Relaxed structures: Sr2TeBr2

One point defect at a time was put into Sr2TeBr2: Te-on-Br antisite; Br-on-Te antisite; H interstitial. The perfect cell has 35 atoms. Its lattice was held, and the atoms relaxed.

Sr2TeBr2 (R-3m), relaxed in r2SCAN+D3(BJ):
{"group": "R-3m", "cell": {"a": 4.637, "c": 29.779}, "sites": [["Br", "6c", 0, 0, 0.2172], ["Sr", "6c", 0, 0, 0.3994], ["Te", "3a", 0, 0, 0]]}

Sr2TeBr2 (R-3m), relaxed in r2SCAN+D4:
{"group": "R-3m", "cell": {"a": 4.647, "c": 30.076}, "sites": [["Br", "6c", 0, 0, 0.2181], ["Sr", "6c", 0, 0, 0.3988], ["Te", "3a", 0, 0, 0]]}

A neutral Te-on-Br antisite in Sr2TeBr2 (R-3m), 35-atom cell, spin-polarized, relaxed in r2SCAN+D3(BJ):
{"group": "R3", "cell": {"a": 12.268, "c": 29.779}, "sites": [["Br", "3a", 0, 0, 0.7828], ["Br", "9b", 0.0428, 0.2329, 0.8834], ["Br", "9b", 0.0453, 0.2364, 0.4496], ["Br", "9b", 0.1428, 0.7143, 0.7827], ["Br", "9b", 0.144, 0.7104, 0.2171], ["Sr", "3a", 0, 0, 0.399], ["Sr", "3a", 0, 0, 0.6017], ["Sr", "9b", 0.0482, 0.2381, 0.0659], ["Sr", "9b", 0.0501, 0.2497, 0.2675], ["Sr", "9b", 0.1404, 0.7109, 0.6006], ["Sr", "9b", 0.1437, 0.7169, 0.4001], ["Te", "3a", 0, 0, 0.0002], ["Te", "3a", 0, 0, 0.2136], ["Te", "9b", 0.0518, 0.2386, 0.6679], ["Te", "9b", 0.1443, 0.7138, 0.9994]]}

A neutral Te-on-Br antisite in Sr2TeBr2 (R-3m), 35-atom cell, spin-polarized, relaxed in rVV10:
{"group": "R3", "cell": {"a": 12.335, "c": 29.441}, "sites": [["Br", "3a", 0, 0, 0.215], ["Br", "9b", 0.0435, 0.8104, 0.452], ["Br", "9b", 0.0476, 0.8085, 0.8818], ["Br", "9b", 0.1421, 0.4303, 0.2146], ["Br", "9b", 0.1434, 0.4337, 0.7856], ["Sr", "3a", 0, 0, 0.3996], ["Sr", "3a", 0, 0, 0.5997], ["Sr", "9b", 0.0442, 0.8072, 0.0673], ["Sr", "9b", 0.0508, 0.8109, 0.2654], ["Sr", "9b", 0.1339, 0.4172, 0.4005], ["Sr", "9b", 0.1434, 0.4288, 0.5993], ["Te", "3a", 0, 0, 0.7881], ["Te", "3a", 0, 0, 0.9998], ["Te", "9b", 0.0473, 0.811, 0.6672], ["Te", "9b", 0.1465, 0.4279, 0.9988]]}

A neutral Te-on-Br antisite in Sr2TeBr2 (R-3m), 35-atom cell, spin-polarized, relaxed in r2SCAN+D4:
{"group": "R3", "cell": {"a": 12.294, "c": 30.076}, "sites": [["Br", "3a", 0, 0, 0.7819], ["Br", "9b", 0.0427, 0.2328, 0.8844], ["Br", "9b", 0.0454, 0.2364, 0.4487], ["Br", "9b", 0.143, 0.7142, 0.7818], ["Br", "9b", 0.1441, 0.7104, 0.218], ["Sr", "3a", 0, 0, 0.3984], ["Sr", "3a", 0, 0, 0.6023], ["Sr", "9b", 0.0482, 0.2382, 0.0653], ["Sr", "9b", 0.0501, 0.2498, 0.268], ["Sr", "9b", 0.1404, 0.7109, 0.6012], ["Sr", "9b", 0.1435, 0.7167, 0.3996], ["Te", "3a", 0, 0, 0.0002], ["Te", "3a", 0, 0, 0.2145], ["Te", "9b", 0.0516, 0.2386, 0.6679], ["Te", "9b", 0.1444, 0.7138, 0.9994]]}

A neutral Br-on-Te antisite in Sr2TeBr2 (R-3m), 35-atom cell, relaxed in r2SCAN+D3(BJ):
{"group": "R-3", "cell": {"a": 12.268, "c": 29.779}, "sites": [["Br", "3a", 0, 0, 0], ["Br", "6c", 0, 0, 0.217], ["Br", "18f", 0.047, 0.2324, 0.8854], ["Br", "18f", 0.0492, 0.2385, 0.4504], ["Sr", "6c", 0, 0, 0.3988], ["Sr", "18f", 0.0468, 0.2375, 0.2677], ["Sr", "18f", 0.0492, 0.2447, 0.066], ["Te", "18f", 0.0484, 0.2397, 0.6666]]}

A neutral Br-on-Te antisite in Sr2TeBr2 (R-3m), 35-atom cell, relaxed in rVV10:
{"group": "R-3", "cell": {"a": 12.335, "c": 29.441}, "sites": [["Br", "3a", 0, 0, 0], ["Br", "6c", 0, 0, 0.2146], ["Br", "18f", 0.0473, 0.8142, 0.8827], ["Br", "18f", 0.0491, 0.8105, 0.4528], ["Sr", "6c", 0, 0, 0.4006], ["Sr", "18f", 0.0467, 0.8092, 0.266], ["Sr", "18f", 0.0491, 0.8052, 0.0677], ["Te", "18f", 0.0484, 0.8087, 0.6666]]}

A neutral Br-on-Te antisite in Sr2TeBr2 (R-3m), 35-atom cell, relaxed in r2SCAN+D4:
{"group": "R-3", "cell": {"a": 12.294, "c": 30.076}, "sites": [["Br", "3a", 0, 0, 0], ["Br", "6c", 0, 0, 0.2179], ["Br", "18f", 0.0469, 0.2323, 0.8865], ["Br", "18f", 0.0493, 0.2384, 0.4494], ["Sr", "6c", 0, 0, 0.3982], ["Sr", "18f", 0.0468, 0.2375, 0.2683], ["Sr", "18f", 0.0492, 0.2449, 0.0655], ["Te", "18f", 0.0484, 0.2397, 0.6666]]}

A neutral H interstitial in Sr2TeBr2 (R-3m), 35-atom cell, spin-polarized, relaxed in r2SCAN+D3(BJ):
{"group": "R3", "cell": {"a": 12.268, "c": 29.779}, "sites": [["Br", "3a", 0, 0, 0.0725], ["Br", "3a", 0, 0, 0.6381], ["Br", "9b", 0.0436, 0.2378, 0.3042], ["Br", "9b", 0.0467, 0.2385, 0.7391], ["Br", "9b", 0.1344, 0.7162, 0.6396], ["Br", "9b", 0.1492, 0.7189, 0.072], ["H", "3a", 0, 0, 0.9235], ["Sr", "3a", 0, 0, 0.2547], ["Sr", "3a", 0, 0, 0.4576], ["Sr", "9b", 0.0461, 0.2299, 0.9232], ["Sr", "9b", 0.0467, 0.2377, 0.1235], ["Sr", "9b", 0.1374, 0.7145, 0.4535], ["Sr", "9b", 0.1467, 0.7185, 0.2542], ["Te", "3a", 0, 0, 0.8496], ["Te", "9b", 0.0514, 0.242, 0.5221], ["Te", "9b", 0.142, 0.7154, 0.8556]]}

A neutral H interstitial in Sr2TeBr2 (R-3m), 35-atom cell, spin-polarized, relaxed in rVV10:
{"group": "R3", "cell": {"a": 12.335, "c": 29.441}, "sites": [["Br", "3a", 0, 0, 0.3595], ["Br", "3a", 0, 0, 0.9298], ["Br", "9b", 0.0496, 0.8008, 0.0246], ["Br", "9b", 0.0526, 0.8168, 0.597], ["Br", "9b", 0.1389, 0.4287, 0.3602], ["Br", "9b", 0.1413, 0.4282, 0.9299], ["H", "3a", 0, 0, 0.0755], ["Sr", "3a", 0, 0, 0.5434], ["Sr", "3a", 0, 0, 0.744], ["Sr", "9b", 0.0478, 0.8034, 0.2148], ["Sr", "9b", 0.052, 0.8135, 0.4113], ["Sr", "9b", 0.1424, 0.429, 0.5444], ["Sr", "9b", 0.1501, 0.4374, 0.7422], ["Te", "3a", 0, 0, 0.1513], ["Te", "9b", 0.0489, 0.8087, 0.8111], ["Te", "9b", 0.1426, 0.4242, 0.1445]]}

A neutral H interstitial in Sr2TeBr2 (R-3m), 35-atom cell, spin-polarized, relaxed in r2SCAN+D4:
{"group": "R3", "cell": {"a": 12.294, "c": 30.076}, "sites": [["Br", "3a", 0, 0, 0.0738], ["Br", "3a", 0, 0, 0.6372], ["Br", "9b", 0.0435, 0.2377, 0.3034], ["Br", "9b", 0.0469, 0.2386, 0.74], ["Br", "9b", 0.1346, 0.7163, 0.6387], ["Br", "9b", 0.1491, 0.719, 0.073], ["H", "3a", 0, 0, 0.9228], ["Sr", "3a", 0, 0, 0.2542], ["Sr", "3a", 0, 0, 0.458], ["Sr", "9b", 0.0462, 0.2299, 0.9226], ["Sr", "9b", 0.0467, 0.2377, 0.1241], ["Sr", "9b", 0.1374, 0.7146, 0.4541], ["Sr", "9b", 0.1466, 0.7185, 0.2537], ["Te", "3a", 0, 0, 0.8496], ["Te", "9b", 0.0514, 0.2419, 0.5222], ["Te", "9b", 0.1419, 0.7153, 0.8556]]}
